Relaxed structures: Ag2Au

In Ag2Au, a fraction x of the Ag atoms was replaced by Pt. Every composition used one cell of 6 atoms with 4 of these sites, and the atoms and the lattice relaxed.

Ag2Au (C2/c), relaxed in r2SCAN:
{"group": "C2/c", "cell": {"a": 5.024, "b": 8.727, "c": 5.036, "beta": 109.41}, "sites": [["Ag", "4e", 0, 0.2496, 0.25], ["Ag", "4e", 0, 0.4162, 0.75], ["Au", "4e", 0, 0.0834, 0.75]]}

Ag2Au (C2/c), relaxed in PBEsol:
{"group": "C2/c", "cell": {"a": 4.973, "b": 8.617, "c": 4.978, "beta": 109.6}, "sites": [["Ag", "4e", 0, 0.2497, 0.25], ["Ag", "4e", 0, 0.4162, 0.75], ["Au", "4e", 0, 0.0833, 0.75]]}

Ag3PtAu2 (C2), relaxed in PBEsol:
{"group": "C2", "cell": {"a": 4.941, "b": 8.555, "c": 4.958, "beta": 110.13}, "sites": [["Ag", "2a", 0, 0.6664, 0], ["Ag", "2b", 0, 0.1683, 0.5], ["Ag", "2b", 0, 0.4983, 0.5], ["Au", "2a", 0, 0.0008, 0], ["Au", "2b", 0, 0.8332, 0.5], ["Pt", "2a", 0, 0.333, 0]]}

AgPtAu (C2/c), relaxed in PBEsol:
{"group": "C2/c", "cell": {"a": 4.935, "b": 8.54, "c": 4.897, "beta": 110.35}, "sites": [["Ag", "4e", 0, 0.2489, 0.25], ["Au", "4e", 0, 0.0873, 0.75], ["Pt", "4e", 0, 0.4233, 0.75]]}

AgPt3Au2 (C2), relaxed in PBEsol:
{"group": "C2", "cell": {"a": 4.887, "b": 8.492, "c": 4.833, "beta": 108.29}, "sites": [["Ag", "2a", 0, 0.6653, 0], ["Au", "2a", 0, 0.0035, 0], ["Au", "2b", 0, 0.8322, 0.5], ["Pt", "2a", 0, 0.3337, 0], ["Pt", "2b", 0, 0.1712, 0.5], ["Pt", "2b", 0, 0.494, 0.5]]}

Pt2Au (C2/c), relaxed in r2SCAN:
{"group": "C2/c", "cell": {"a": 4.907, "b": 8.515, "c": 4.849, "beta": 108.82}, "sites": [["Au", "4e", 0, 0.0844, 0.75], ["Pt", "4e", 0, 0.2546, 0.25], ["Pt", "4e", 0, 0.4173, 0.75]]}

Pt2Au (C2/c), relaxed in PBEsol:
{"group": "C2/c", "cell": {"a": 4.875, "b": 8.447, "c": 4.825, "beta": 109.03}, "sites": [["Au", "4e", 0, 0.0843, 0.75], ["Pt", "4e", 0, 0.2541, 0.25], ["Pt", "4e", 0, 0.4171, 0.75]]}
